Relaxed structures: Cs2AgCuO4

Films of Cs2AgCuO4 with (010) faces were cut to different thicknesses. Each has the bulk's composition, and bare surfaces. Indices refer to the conventional cell of the ordered crystal (Amm2). The in-plane lattice was held at the bulk's, and all atoms relaxed.

The (010) surface of Cs2AgCuO4 (Amm2), 5.2 Å film, relaxed in HSE06:
16
Lattice="12.4403 0 0 0 5.6941 0 0 0 15.6012" pbc="T T F"
Cs 6.914 0 6.08
Cs 0.793 2.847 6.22
O 8.83 1.529 7.585
O 8.83 4.165 7.585
Ag 10.071 0 7.721
O 5.092 1.527 7.735
Cu 10.073 2.847 7.722
O 5.092 4.167 7.735
Ag 3.851 0 7.88
O 11.312 1.527 7.866
Cu 3.852 2.847 7.88
O 11.312 4.167 7.866
O 2.61 1.529 8.016
O 2.61 4.165 8.016
Cs 7.013 2.847 9.381
Cs 0.694 0 9.522

The (010) surface of Cs2AgCuO4 (Amm2), 5.2 Å film, relaxed in PBEsol:
16
Lattice="12.1713 0 0 0 5.7214 0 0 0 15.6012" pbc="T T F"
Cs 6.747 0 6.038
Cs 0.796 2.861 6.269
O 8.618 1.541 7.489
O 8.618 4.181 7.489
Ag 9.852 0 7.7
O 5.002 1.537 7.683
Cu 9.856 2.861 7.699
O 5.002 4.184 7.683
Ag 3.767 0 7.902
O 11.088 1.537 7.919
Cu 3.77 2.861 7.902
O 11.088 4.184 7.919
O 2.533 1.541 8.112
O 2.533 4.181 8.112
Cs 6.882 2.861 9.332
Cs 0.661 0 9.563

The (010) surface of Cs2AgCuO4 (Amm2), 5.2 Å film, relaxed in r2SCAN:
16
Lattice="12.3822 0 0 0 5.722 0 0 0 15.6012" pbc="T T F"
Cs 6.883 0 6.023
Cs 0.788 2.861 6.239
O 8.782 1.544 7.532
O 8.782 4.178 7.532
Ag 10.024 0 7.729
O 5.075 1.542 7.67
Cu 10.026 2.861 7.728
O 5.075 4.18 7.67
Ag 3.833 0 7.872
O 11.266 1.542 7.932
Cu 3.835 2.861 7.873
O 11.266 4.18 7.932
O 2.591 1.544 8.07
O 2.591 4.178 8.07
Cs 6.979 2.861 9.363
Cs 0.692 0 9.579

The (010) surface of Cs2AgCuO4 (Amm2), 7.8 Å film, relaxed in HSE06:
24
Lattice="12.4403 0 0 0 5.6941 0 0 0 18.2025" pbc="T T F"
Cs 6.492 0 6.486
Ag 10.059 0 6.547
O 8.806 1.532 6.548
Cs 1.285 2.847 6.497
O 8.806 4.162 6.548
O 11.315 1.522 6.641
Cu 10.067 2.847 6.556
O 11.315 4.173 6.641
Ag 3.822 0 9.101
Cs 12.425 0 9.101
O 5.101 1.503 9.101
O 2.587 1.551 9.101
Cu 3.865 2.847 9.101
Cs 7.756 2.847 9.101
O 2.587 4.143 9.101
O 5.101 4.191 9.101
O 11.315 1.522 11.561
Cu 10.067 2.847 11.647
O 11.315 4.173 11.561
Cs 6.492 0 11.717
Ag 10.059 0 11.655
O 8.806 1.532 11.654
Cs 1.285 2.847 11.705
O 8.806 4.162 11.654

The (010) surface of Cs2AgCuO4 (Amm2), 7.8 Å film, relaxed in PBEsol:
24
Lattice="12.1713 0 0 0 5.7214 0 0 0 18.2025" pbc="T T F"
Cs 1.291 2.861 6.547
Cs 6.326 0 6.556
Ag 9.833 0 6.579
O 8.581 1.547 6.566
Cu 9.852 2.861 6.589
O 8.581 4.175 6.566
O 11.097 1.526 6.686
O 11.097 4.196 6.686
Ag 3.731 0 9.101
Cs 12.149 0 9.101
O 5.023 1.506 9.101
O 2.499 1.566 9.101
Cu 3.79 2.861 9.101
Cs 7.616 2.861 9.101
O 2.499 4.155 9.101
O 5.023 4.215 9.101
O 11.097 1.526 11.517
O 11.097 4.196 11.517
Cs 6.326 0 11.646
Ag 9.833 0 11.624
O 8.581 1.547 11.636
Cu 9.852 2.861 11.614
O 8.581 4.175 11.636
Cs 1.291 2.861 11.655

The (010) surface of Cs2AgCuO4 (Amm2), 7.8 Å film, relaxed in r2SCAN:
24
Lattice="12.3822 0 0 0 5.722 0 0 0 18.2025" pbc="T T F"
Cs 6.432 0 6.533
O 8.747 1.55 6.543
Cs 1.312 2.861 6.522
O 8.747 4.172 6.543
Ag 10.005 0 6.558
Cu 10.021 2.861 6.567
O 11.272 1.532 6.666
O 11.272 4.19 6.666
Ag 3.801 0 9.101
Cs 12.354 0 9.101
O 5.094 1.514 9.101
O 2.563 1.568 9.101
Cu 3.854 2.861 9.101
Cs 7.755 2.861 9.101
O 2.563 4.154 9.101
O 5.094 4.208 9.101
O 11.272 1.532 11.536
O 11.272 4.19 11.536
Ag 10.005 0 11.644
Cu 10.021 2.861 11.636
Cs 6.432 0 11.67
O 8.747 1.55 11.66
Cs 1.312 2.861 11.681
O 8.747 4.172 11.66

The (010) surface of Cs2AgCuO4 (Amm2), 10.4 Å film, relaxed in HSE06:
32
Lattice="12.4403 0 0 0 5.6941 0 0 0 20.8037" pbc="T T F"
Cs 6.505 0 6.389
Cs 1.255 2.847 6.365
Ag 10.06 0 6.767
O 8.812 1.534 6.75
Cu 10.072 2.847 6.775
O 8.812 4.16 6.75
O 11.315 1.52 6.874
O 11.315 4.174 6.874
Ag 3.823 0 8.792
O 2.587 1.547 8.803
O 5.1 1.507 8.775
Cu 3.863 2.847 8.795
O 2.587 4.147 8.803
O 5.1 4.188 8.775
Cs 0.036 0 9.241
Cs 7.711 2.847 9.246
Cs 6.256 0 11.563
Cs 1.491 2.847 11.557
Ag 10.043 0 12.011
O 8.807 1.547 12
O 11.321 1.507 12.029
Cu 10.084 2.847 12.009
O 8.807 4.147 12
O 11.321 4.188 12.029
O 5.095 1.52 13.929
O 5.095 4.174 13.929
Ag 3.84 0 14.037
Cu 3.852 2.847 14.028
O 2.592 1.534 14.054
O 2.592 4.16 14.054
Cs 0.285 0 14.415
Cs 7.475 2.847 14.438

The (010) surface of Cs2AgCuO4 (Amm2), 10.4 Å film, relaxed in PBEsol:
32
Lattice="12.1713 0 0 0 5.7214 0 0 0 20.8037" pbc="T T F"
Cs 6.345 0 6.45
Cs 1.256 2.861 6.429
Ag 9.839 0 6.829
O 8.592 1.549 6.777
Cu 9.859 2.861 6.837
O 8.592 4.173 6.777
O 11.1 1.525 6.967
O 11.1 4.196 6.967
Ag 3.73 0 8.823
O 5.018 1.511 8.794
O 2.495 1.561 8.847
Cu 3.783 2.861 8.826
O 2.495 4.161 8.847
O 5.018 4.21 8.794
Cs 0.028 0 9.292
Cs 7.564 2.861 9.269
Cs 6.114 0 11.512
Cs 1.478 2.861 11.535
Ag 9.815 0 11.981
O 11.104 1.511 12.009
O 8.581 1.561 11.956
Cu 9.869 2.861 11.978
O 8.581 4.161 11.956
O 11.104 4.21 12.009
O 5.014 1.525 13.837
O 5.014 4.196 13.837
Ag 3.753 0 13.975
O 2.506 1.549 14.027
Cu 3.774 2.861 13.967
O 2.506 4.173 14.027
Cs 0.26 0 14.354
Cs 7.341 2.861 14.375

The (010) surface of Cs2AgCuO4 (Amm2), 10.4 Å film, relaxed in r2SCAN:
32
Lattice="12.3822 0 0 0 5.722 0 0 0 20.8037" pbc="T T F"
Cs 6.45 0 6.42
Cs 1.274 2.861 6.39
O 8.756 1.552 6.748
O 8.756 4.17 6.748
Ag 10.008 0 6.8
Cu 10.026 2.861 6.806
O 11.272 1.531 6.934
O 11.272 4.191 6.934
Ag 3.8 0 8.816
O 5.091 1.518 8.796
O 2.56 1.563 8.829
Cu 3.849 2.861 8.818
O 2.56 4.159 8.829
O 5.091 4.204 8.796
Cs 0.023 0 9.281
Cs 7.703 2.861 9.265
Cs 6.214 0 11.522
Cs 1.512 2.861 11.539
Ag 9.991 0 11.987
O 11.282 1.518 12.008
O 8.751 1.563 11.975
Cu 10.04 2.861 11.986
O 8.751 4.159 11.975
O 11.282 4.204 12.008
O 5.081 1.531 13.87
O 5.081 4.191 13.87
Ag 3.816 0 14.004
Cu 3.835 2.861 13.998
O 2.565 1.552 14.056
O 2.565 4.17 14.056
Cs 0.259 0 14.383
Cs 7.465 2.861 14.414

The (010) surface of Cs2AgCuO4 (Amm2), 13.0 Å film, relaxed in HSE06:
40
Lattice="12.4403 0 0 0 5.6941 0 0 0 23.4049" pbc="T T F"
Cs 6.497 0 6.413
Cs 1.276 2.847 6.4
Ag 10.061 0 6.598
O 8.81 1.533 6.584
Cu 10.071 2.847 6.605
O 8.81 4.161 6.584
O 11.316 1.521 6.701
O 11.316 4.174 6.701
Ag 3.819 0 8.925
O 2.585 1.55 8.927
O 5.097 1.504 8.929
Cu 3.862 2.847 8.928
O 2.585 4.145 8.927
O 5.097 4.191 8.929
Cs 0.026 0 9.12
Cs 7.72 2.847 9.107
Cs 6.245 0 11.702
Ag 10.046 0 11.702
O 8.807 1.541 11.702
O 11.322 1.511 11.702
Cs 1.514 2.847 11.702
Cu 10.084 2.847 11.702
O 8.807 4.153 11.702
O 11.322 4.183 11.702
Cs 0.026 0 14.285
Cs 7.72 2.847 14.298
Ag 3.819 0 14.48
O 2.585 1.55 14.478
O 5.097 1.504 14.476
Cu 3.862 2.847 14.477
O 2.585 4.145 14.478
O 5.097 4.191 14.476
O 11.316 1.521 16.703
O 11.316 4.174 16.703
Ag 10.061 0 16.807
O 8.81 1.533 16.821
Cu 10.071 2.847 16.8
O 8.81 4.161 16.821
Cs 6.497 0 16.992
Cs 1.276 2.847 17.005

The (010) surface of Cs2AgCuO4 (Amm2), 13.0 Å film, relaxed in PBEsol:
40
Lattice="12.1713 0 0 0 5.7214 0 0 0 23.4049" pbc="T T F"
Cs 6.334 0 6.509
Cs 1.288 2.861 6.495
O 8.591 1.547 6.627
O 8.591 4.174 6.627
Ag 9.841 0 6.668
Cu 9.86 2.861 6.676
O 11.103 1.525 6.798
O 11.103 4.196 6.798
Ag 3.729 0 8.98
O 5.019 1.507 8.973
O 2.498 1.565 8.992
Cu 3.786 2.861 8.983
O 2.498 4.157 8.992
O 5.019 4.215 8.973
Cs 7.574 2.861 9.135
Cs 0.017 0 9.172
Cs 6.095 0 11.702
Ag 9.809 0 11.702
O 11.095 1.517 11.702
O 8.571 1.554 11.702
Cs 1.495 2.861 11.702
Cu 9.857 2.861 11.702
O 8.571 4.167 11.702
O 11.095 4.205 11.702
Cs 0.017 0 14.232
Cs 7.574 2.861 14.27
Ag 3.729 0 14.425
O 5.019 1.507 14.432
O 2.498 1.565 14.413
Cu 3.786 2.861 14.422
O 2.498 4.157 14.413
O 5.019 4.215 14.432
O 11.103 1.525 16.607
O 11.103 4.196 16.607
Ag 9.841 0 16.736
Cu 9.86 2.861 16.729
O 8.591 1.547 16.778
O 8.591 4.174 16.778
Cs 6.334 0 16.896
Cs 1.288 2.861 16.91

The (010) surface of Cs2AgCuO4 (Amm2), 13.0 Å film, relaxed in r2SCAN:
40
Lattice="12.3822 0 0 0 5.722 0 0 0 23.4049" pbc="T T F"
Cs 1.304 2.861 6.449
Cs 6.437 0 6.476
Ag 10.008 0 6.634
O 8.753 1.551 6.59
Cu 10.025 2.861 6.64
O 8.753 4.171 6.59
O 11.273 1.531 6.762
O 11.273 4.191 6.762
Ag 3.797 0 8.967
O 5.089 1.514 8.97
O 2.561 1.567 8.966
Cu 3.85 2.861 8.968
O 2.561 4.155 8.966
O 5.089 4.208 8.97
Cs 7.71 2.861 9.122
Cs 0.015 0 9.154
Cs 6.199 0 11.702
Ag 9.99 0 11.702
O 11.279 1.523 11.702
O 8.748 1.557 11.702
Cs 1.53 2.861 11.702
Cu 10.036 2.861 11.702
O 8.748 4.165 11.702
O 11.279 4.199 11.702
Cs 0.015 0 14.251
Cs 7.71 2.861 14.283
Ag 3.797 0 14.438
O 5.089 1.514 14.435
O 2.561 1.567 14.439
Cu 3.85 2.861 14.437
O 2.561 4.155 14.439
O 5.089 4.208 14.435
O 11.273 1.531 16.643
O 11.273 4.191 16.643
Ag 10.008 0 16.771
O 8.753 1.551 16.815
Cu 10.025 2.861 16.765
O 8.753 4.171 16.815
Cs 6.437 0 16.929
Cs 1.304 2.861 16.956
